TaNbAs2O10 (Pm)

TaNbAs2O10 was built from TaNbV2O10 (Pm; itself made from Ta2O5 by substitution) by replacing V by As.

Structure relaxed by PBE in the program VASP.

Computing times, on virtual CPUs of a shared server
Method | k-points | One run
PBE (VASP) | 9×9×3 | 4.8 min on 2 CPUs
One run is the wall time to compute the 14-atom cell from scratch, at fixed geometry with those k-points, plus any analysis of its bands, orbitals and charges, which differs between methods.

data_TaNbAs2O10
_symmetry_space_group_name_H-M 'Pm'
_symmetry_Int_Tables_number 6
_cell_length_a 4.434
_cell_length_b 3.822
_cell_length_c 11.544
_cell_angle_alpha 90
_cell_angle_beta 91.25
_cell_angle_gamma 90
loop_
_atom_site_label
_atom_site_fract_x
_atom_site_fract_y
_atom_site_fract_z
O1 0.9734 0.5 0.19
O2 0.0267 0 0.3099
O3 0.0063 0 0.6793
O4 0.9933 0.5 0.8221
O5 0.5092 0 0.861
O6 0.4867 0.5 0.6372
O7 0.5204 0.5 0.3507
O8 0.9963 0.5 0.4748
O9 0.0044 0 0.0256
O10 0.4794 0 0.151
As1 0.8452 0 0.1637
As2 0.155 0.5 0.3357
Nb1 0.0955 0.5 0.6368
Ta1 0.9082 0 0.8623

Ta has 5 O at 1.77 to 2.17 Å; Nb has 5 O at 1.73 to 2.20 Å; As has 5 O at 1.63 to 2.02 Å.

Method | Band gap (eV) | Formation energy (eV/atom) | Volume per atom (Å³) | Harmonic-mean electron mass (m_e)
PBE | 1.32 | −1.754 | 13.97 | 0.914

In PBE the gap is indirect; the valence edge is mainly O p; the conduction edge is mainly O p and As s. Local-orbital PBE in the program SIESTA disagrees on the band gap, giving 0.85 eV. The machine-learned potential PET-OMAD-S has no result, as it relaxes the crystal to another structure.